Relaxed structures: ScAl3O6

One point defect at a time was put into ScAl3O6: Al vacancy (site 1 of 3); Al vacancy (site 3 of 3); Sc vacancy. The perfect cell has 40 atoms. Its lattice was held, and the atoms relaxed.

A neutral Al vacancy (site 1 of 3) in ScAl3O6 (R3), 40-atom cell, spin-polarized, relaxed in PBEsol (GPAW):
{"group": "R3", "cell": {"a": 9.861, "c": 13.259}, "sites": [["Al", "3a", 0, 0, 0.1566], ["Al", "3a", 0, 0, 0.6515], ["Al", "9b", 0.1669, 0.8329, 0.6851], ["Al", "9b", 0.1674, 0.3365, 0.4801], ["Al", "9b", 0.1679, 0.3384, 0.9856], ["O", "9b", 0.0111, 0.8399, 0.079], ["O", "9b", 0.0122, 0.34, 0.0775], ["O", "9b", 0.031, 0.1783, 0.5819], ["O", "9b", 0.0333, 0.6794, 0.5855], ["O", "9b", 0.1382, 0.6773, 0.0808], ["O", "9b", 0.1484, 0.47, 0.5843], ["O", "9b", 0.1556, 0.1536, 0.7462], ["O", "9b", 0.1658, 0.0258, 0.24], ["Sc", "3a", 0, 0, 0.8653], ["Sc", "9b", 0.1644, 0.8306, 0.1993]]}

A neutral Al vacancy (site 3 of 3) in ScAl3O6 (R3), 40-atom cell, spin-polarized, relaxed in PBEsol (GPAW):
{"group": "R3", "cell": {"a": 9.861, "c": 13.259}, "sites": [["Al", "3a", 0, 0, 0.1457], ["Al", "3a", 0, 0, 0.3511], ["Al", "9b", 0.0012, 0.4971, 0.6525], ["Al", "9b", 0.0043, 0.5016, 0.1431], ["Al", "9b", 0.1629, 0.8289, 0.6851], ["O", "9b", 0.0095, 0.3352, 0.0777], ["O", "9b", 0.0151, 0.8402, 0.0801], ["O", "9b", 0.0256, 0.6737, 0.5872], ["O", "9b", 0.0375, 0.2025, 0.5814], ["O", "9b", 0.1537, 0.4739, 0.5832], ["O", "9b", 0.1544, 0.0173, 0.2511], ["O", "9b", 0.1608, 0.6688, 0.4179], ["O", "9b", 0.1682, 0.6782, 0.0817], ["Sc", "3a", 0, 0, 0.835], ["Sc", "9b", 0.0004, 0.502, 0.8645]]}

A neutral Sc vacancy in ScAl3O6 (R3), 40-atom cell, spin-polarized, relaxed in PBEsol (GPAW):
{"group": "R3", "cell": {"a": 9.861, "c": 13.259}, "sites": [["Al", "3a", 0, 0, 0.1452], ["Al", "3a", 0, 0, 0.3525], ["Al", "3a", 0, 0, 0.6694], ["Al", "9b", 0.1664, 0.832, 0.9846], ["Al", "9b", 0.167, 0.8298, 0.6854], ["Al", "9b", 0.1687, 0.8253, 0.479], ["O", "9b", 0.0107, 0.3379, 0.08], ["O", "9b", 0.0146, 0.8399, 0.078], ["O", "9b", 0.0295, 0.6761, 0.5816], ["O", "9b", 0.0318, 0.1777, 0.5838], ["O", "9b", 0.1357, 0.4542, 0.5836], ["O", "9b", 0.1533, 0.0163, 0.2503], ["O", "9b", 0.162, 0.6744, 0.0795], ["O", "9b", 0.1655, 0.1631, 0.7406], ["Sc", "9b", 0.1668, 0.3369, 0.1967]]}
